Relaxed structures: MoRh2Cu

One point defect at a time was put into MoRh2Cu: Mo vacancy; Cu-on-Rh antisite. The perfect cell has 32 atoms. Its lattice was held, and the atoms relaxed.

A neutral Mo vacancy in MoRh2Cu (I4/mmm), 32-atom cell, relaxed in r2SCAN (VASP):
{"group": "I4/mmm", "cell": {"a": 7.742, "c": 14.582}, "sites": [["Cu", "4d", 0, 0.5, 0.25], ["Cu", "4e", 0, 0, 0.2498], ["Cu", "8h", 0.246, 0.246, 0], ["Mo", "2b", 0, 0, 0.5], ["Mo", "4c", 0, 0.5, 0], ["Mo", "8f", 0.25, 0.25, 0.25], ["Rh", "16n", 0, 0.2475, 0.1262], ["Rh", "16n", 0, 0.2487, 0.3763]]}

A neutral Mo vacancy in MoRh2Cu (I4/mmm), 32-atom cell, relaxed in PBEsol (VASP):
{"group": "I4/mmm", "cell": {"a": 7.671, "c": 14.588}, "sites": [["Cu", "4d", 0, 0.5, 0.25], ["Cu", "4e", 0, 0, 0.2493], ["Cu", "8h", 0.2472, 0.2472, 0], ["Mo", "2b", 0, 0, 0.5], ["Mo", "4c", 0, 0.5, 0], ["Mo", "8f", 0.25, 0.25, 0.25], ["Rh", "16n", 0, 0.2471, 0.1257], ["Rh", "16n", 0, 0.2492, 0.3761]]}

A neutral Cu-on-Rh antisite in MoRh2Cu (I4/mmm), 32-atom cell, relaxed in r2SCAN (VASP):
{"group": "I-4m2", "cell": {"a": 7.742, "c": 14.582}, "sites": [["Cu", "2d", 0, 0.5, 0.75], ["Cu", "8i", 0, 0.2509, 0.125], ["Cu", "8i", 0, 0.2557, 0.6259], ["Mo", "8i", 0, 0.2455, 0.8758], ["Mo", "8i", 0, 0.2487, 0.3754], ["Rh", "2a", 0, 0, 0], ["Rh", "2b", 0, 0, 0.5], ["Rh", "2c", 0, 0.5, 0.25], ["Rh", "4e", 0, 0, 0.2519], ["Rh", "4f", 0, 0.5, 0.5009], ["Rh", "8g", 0.2494, 0.2494, 0.5], ["Rh", "8h", 0.247, 0.253, 0.75]]}

A neutral Cu-on-Rh antisite in MoRh2Cu (I4/mmm), 32-atom cell, relaxed in PBEsol (VASP):
{"group": "I-4m2", "cell": {"a": 7.671, "c": 14.588}, "sites": [["Cu", "2d", 0, 0.5, 0.75], ["Cu", "8i", 0, 0.2509, 0.1251], ["Cu", "8i", 0, 0.2547, 0.6256], ["Mo", "8i", 0, 0.2457, 0.8758], ["Mo", "8i", 0, 0.2488, 0.3753], ["Rh", "2a", 0, 0, 0], ["Rh", "2b", 0, 0, 0.5], ["Rh", "2c", 0, 0.5, 0.25], ["Rh", "4e", 0, 0, 0.2516], ["Rh", "4f", 0, 0.5, 0.5008], ["Rh", "8g", 0.2495, 0.2495, 0.5], ["Rh", "8h", 0.247, 0.253, 0.75]]}
